Crystal record: AgNbWO6 (R3)

AgNbWO6 was modelled from LiNbWO6 (R3) by replacing Li by Ag.

PBE: plane-wave DFT (Quantum ESPRESSO), gave the structure
PBE0@PBE: hybrid DFT (GPAW), at the PBE geometry
SevenNet-0: machine-learned potential, relaxed for itself

Computing times, on virtual CPUs of a shared server
Method | k-points | One run
PBE (Quantum ESPRESSO) | 6×6×6 | 2.1 min on 4 CPUs
mBJ (VASP) | 6×6×6 | not given
PBE0@PBE (GPAW) | 4×4×4 | not given
SevenNet-0 | n/a | under 1 s on 1 CPU
One run is the wall time to compute the 9-atom cell from scratch, at fixed geometry with those k-points, plus any analysis of its bands, orbitals and charges, which differs between methods.

Spin-orbit coupling is left out of the properties listed below, though the crystal holds W.

data_AgNbWO6
_symmetry_space_group_name_H-M 'R3'
_symmetry_Int_Tables_number 146
_cell_length_a 5.521
_cell_length_b 5.521
_cell_length_c 13.723
_cell_angle_alpha 90
_cell_angle_beta 90
_cell_angle_gamma 120
loop_
_atom_site_label
_atom_site_fract_x
_atom_site_fract_y
_atom_site_fract_z
Ag1 0 0 0.7644
O1 0.4674 0.0069 0.2551
O2 0.2147 0.3273 0.0858
Nb1 0 0 0.5217
W1 0 0 0.0182

Nb has 6 O at 1.88 to 2.17 Å; W has 6 O at 1.84 to 2.06 Å.

Property | Method and value
Band gap (eV) | PBE gives 1.97, PBE0@PBE gives 4.48
Formation energy (eV/atom) | PBE gives −1.967
Volume per atom (Å³) | PBE gives 13.41, SevenNet-0 gives 13.54
Harmonic-mean electron mass (m_e) | PBE gives 0.928

In PBE the gap is indirect; the valence edge is mainly Ag d and O p; the conduction edge is mainly W d and Nb d.

At 0 K, SevenNet-0 finds it unstable against strain.